LaCo7O12 (Im-3)

The starting structure is that of LaMn7O12 (C2/m), with Mn replaced by Co.

VASP relaxed the atoms and the lattice in PBE+U, with PBE PAW potentials (O, Co, La), a 520 eV cutoff, Gaussian smearing of 0.05 eV, U = 3.32 eV on Co d and 5×5×5 k-points along the computed cell's own vectors. r2SCAN was run once at that geometry, with no U, from the same starting spins. The spins are collinear and spin–orbit coupling is left out, so no moment has an orbital part. An atom's moment is the part within a sphere round it, so the atoms' moments needn't add up to the cell's. In a test, such moments on V to Ni lay typically 0.2 to 0.4 μB from measured ordered moments. In a test, a search of spin orders like the one below ended with antiparallel spins for three in four known antiferromagnets, and with parallel ones for seven in eight ferromagnets.

Computing times, on virtual CPUs of a shared Intel Xeon server
Method | k-points | Work | Runs | Total CPU time
PBE+U (VASP) | 5×5×5 | 1 cell of 20 atoms, relaxed | 11 | 8 h
r2SCAN (VASP) | 5×5×5 | 1 cell of 20 atoms, fixed geometry | 1 | 3.7 h
A total includes any relaxation, mostly from another method's geometry, and further runs for band edges, spin states, other properties or references, whose cells and meshes can differ.

The PBE+U formation energy is against the pure elements, each relaxed by the same method but with no U on Co. It includes the fitted corrections of Wang et al. (2021) that the Materials Project uses: −0.687 eV for each O and −1.638 eV for each Co. In a test on known compounds, such values lay typically 0.05 eV per atom from measured enthalpies, and over 0.18 in one case of ten. It doesn't show whether the crystal is stable against other compounds.

The crystal is cubic (Im-3). Its 20-atom cell in fractional coordinates:
a, b, c = 6.252, 6.252, 7.219 Å; α, β, γ = 125.26°, 125.26°, 70.53°
O 0.8223 0.8223 0.1341
O 0.1777 0.1777 0.8659
O 0.8223 0.8223 0.5105
O 0.1777 0.1777 0.4895
O 0.3118 0.6882 0.1777
O 0.3118 0.6882 0.8223
O 0.6882 0.3118 0.8223
O 0.6882 0.3118 0.1777
O 0.8659 0.5105 0.6882
O 0.4895 0.1341 0.3118
O 0.1341 0.4895 0.3118
O 0.5105 0.8659 0.6882
Co 0.5 0.5 0
Co 0.5 0.5 0.5
Co 0 0 0.5
Co 0 0.5 0
Co 0.5 0 0
Co 0 0.5 0.5
Co 0.5 0 0.5
La 0 0 0

Spin moments in μB, in the same order of atoms:
PBE+U: 0.01 0.01 0.01 0.01 0.01 0.01 0.01 0.01 −0.01 −0.01 −0.01 −0.01 1.96 1.93 −1.93 −0.01 −0.01 −0.01 −0.01 0.01
r2SCAN: 0.00 0.00 0.00 0.00 0.03 0.03 0.03 0.03 0.00 0.00 0.00 0.00 1.89 1.84 −1.86 −0.01 −0.01 −0.01 −0.01 0.01

Property | Method and value
Net spin moment of the 20-atom cell | PBE+U gives 2.00 μB, r2SCAN gives 2.00 μB
Formation energy | PBE+U gives −1.596 eV/atom
Volume | PBE+U gives 9.40 Å³ per atom

In PBE+U the state given has antiparallel spins that don't cancel, and a gap at the computed k-points. Its spins started with sizes of 4 μB on some of the Co. The crystal was first relaxed from a start with parallel spins, and one other pattern of signs was then tried at that geometry. That lay 50 meV per atom of Co below the first state, so it was relaxed in its turn and is the one given. The first had parallel spins, with a net moment of 6.00 μB for this cell. An order that wasn't tried may lie lower. The relaxation kept the symmetry of the atoms and their starting spins. Any distortions of under 0.02 Å were then averaged out. The crystal started in the space group C2/m and ended in Im-3. That change may belong to this one state at 0 K, and need not be seen in a sample.